Relaxed structures: SrSi2

Films of SrSi2 with (001) faces were cut to different thicknesses. Each has the bulk's composition, and bare surfaces. The in-plane lattice was held at the bulk's, and all atoms relaxed.

The (001) surface of SrSi2 (P4132), 4.9 Å film, relaxed in r2SCAN (VASP):
9
Lattice="6.5391 0 0 0 6.5391 0 0 0 16.8659" pbc="T T F"
Si 4.184 5.437 6.683
Sr 5.846 2.707 6.812
Si 2.72 3.711 7.277
Si 6.058 6.017 7.925
Sr 2.36 0.725 8.433
Si 1.113 4.423 8.941
Si 5.346 1.086 9.589
Sr 4.342 4.211 10.054
Si 0.533 2.549 10.183

The (001) surface of SrSi2 (P4132), 4.9 Å film, relaxed in PBEsol (Quantum ESPRESSO):
9
Lattice="6.4855 0 0 0 6.4855 0 0 0 16.8659" pbc="T T F"
Si 4.126 5.389 6.685
Sr 5.827 2.712 6.854
Si 2.684 3.65 7.299
Si 6.031 5.973 7.879
Sr 2.33 0.708 8.433
Si 1.109 4.41 8.987
Si 5.271 1.063 9.567
Sr 4.333 4.206 10.012
Si 0.525 2.504 10.181

The (001) surface of SrSi2 (P4132), 6.5 Å film, relaxed in r2SCAN (VASP):
12
Lattice="6.5391 0 0 0 6.5391 0 0 0 18.489" pbc="T T F"
Si 4.231 5.48 6.649
Sr 5.691 2.567 6.739
Si 2.771 3.728 7.196
Si 6.038 5.981 8.04
Sr 2.345 0.819 8.415
Si 1.102 4.312 8.783
Si 5.437 1.042 9.706
Sr 4.194 4.089 10.074
Si 0.501 2.711 10.449
Si 3.768 0.459 11.293
Si 2.308 2.21 11.84
Sr 0.848 5.837 11.75

The (001) surface of SrSi2 (P4132), 6.5 Å film, relaxed in PBEsol (Quantum ESPRESSO):
12
Lattice="6.4855 0 0 0 6.4855 0 0 0 18.489" pbc="T T F"
Si 4.154 5.457 6.69
Sr 5.663 2.574 6.788
Si 2.744 3.654 7.199
Si 6.018 5.907 8.011
Sr 2.298 0.838 8.462
Si 1.12 4.268 8.829
Si 5.365 1.025 9.66
Sr 4.187 4.081 10.027
Si 0.468 2.664 10.478
Si 3.742 0.412 11.29
Sr 0.822 5.817 11.701
Si 2.332 2.214 11.799

The (001) surface of SrSi2 (P4132), 8.1 Å film, relaxed in r2SCAN (VASP):
15
Lattice="6.5391 0 0 0 6.5391 0 0 0 20.1121" pbc="T T F"
Si 4.346 5.099 6.609
Sr 5.988 2.565 6.796
Si 2.533 3.763 7.118
Si 5.945 6.099 8.047
Sr 2.481 0.656 8.261
Si 1.046 4.494 8.859
Si 5.398 1.16 9.736
Sr 4.079 4.095 10.056
Si 0.475 2.776 10.376
Si 3.679 0.589 11.253
Sr 0.978 5.692 11.851
Si 2.075 2.229 12.065
Si 4.411 5.64 12.994
Sr 5.608 2.186 13.316
Si 3.075 3.827 13.503

The (001) surface of SrSi2 (P4132), 8.1 Å film, relaxed in PBEsol (Quantum ESPRESSO):
15
Lattice="6.4855 0 0 0 6.4855 0 0 0 20.1121" pbc="T T F"
Si 4.217 5.339 6.602
Sr 5.761 2.609 6.833
Si 2.67 3.651 7.175
Si 5.96 5.944 8.039
Sr 2.396 0.73 8.346
Si 1.133 4.375 8.846
Si 5.421 1.075 9.713
Sr 4.08 4.027 10.056
Si 0.547 2.686 10.399
Si 3.732 0.488 11.266
Sr 0.891 5.711 11.766
Si 2.163 2.147 12.073
Si 4.456 5.437 12.938
Sr 5.498 2.346 13.279
Si 2.768 3.89 13.51
